Computed properties of CoNb2Se6 (C2/m)

CoNb2Se6 was modelled from CoTa2Se6 (C2/m) by replacing Ta by Nb.

r2SCAN+rVV10: meta-GGA DFT (VASP), gave the structure
rev-vdW-DF2: plane-wave DFT (VASP), relaxed for itself

Computing times, on virtual CPUs of a shared Intel Xeon server
Method | k-points | One run
r2SCAN+rVV10 (VASP) | 10×10×10 | not given
rev-vdW-DF2 (VASP) | 10×10×10 | not given
PBEsol+DMFT (w2dynamics) | 10×10×10 | 30 min on 16 CPUs
One run is the wall time to compute the 9-atom cell from scratch, at fixed geometry with those k-points, plus any analysis of its bands, orbitals and charges, which differs between methods. DMFT's k-points and times are for primitive cells, which can have fewer atoms, and one run covers its bands and all the iterations of its loop.

A machine-learned potential finds that this structure, once disturbed, distorts and gains at least 5 meV per atom. The properties listed below are for a state with no moment on Co. The density of states is a broadened average over interpolated bands, and can be 20% or more from the value at the Fermi level itself.

The crystal is monoclinic (C2/m). Its primitive cell in extended XYZ format, in Å:
9
Lattice="0 -3.3556 0 -6.336 1.6778 -0.1721 -1.1331 1.6778 -9.1849" pbc="T T T"
Co 0 0 0
Se -2.287 -1.678 -7.168
Se -5.182 1.678 -2.189
Se -5.446 0 -8.243
Se -2.023 0 -1.114
Se -5.552 0 -5.072
Se -1.917 0 -4.285
Nb -0.755 -1.678 -2.629
Nb -6.714 1.678 -6.728

Property | Method and value
Formation energy (eV/atom) | r2SCAN+rVV10 gives −0.714, rev-vdW-DF2 gives −0.645
Volume per atom (Å³) | r2SCAN+rVV10 gives 21.63, rev-vdW-DF2 gives 21.31
Density of states within 0.4 eV of E_F (states/eV per atom) | r2SCAN+rVV10 gives 0.50, rev-vdW-DF2 gives 0.69

It has no band gap in r2SCAN+rVV10, and the states at the Fermi level are mainly Co d, Se p and Nb d. Dynamical mean-field theory (PBEsol+DMFT in w2dynamics; U = 7.3 eV and J = 0.88 eV on Co d; U = 3 eV and J = 0.48 eV on Nb d; a static U of 3 eV on Se p) describes the paramagnet at 600 K. Such results depend on U and J, and some true Mott insulators stay metals. The paramagnet is a Fermi liquid. It has a mass enhancement of 2.3 and unscreened d moments of up to 0.9 μB.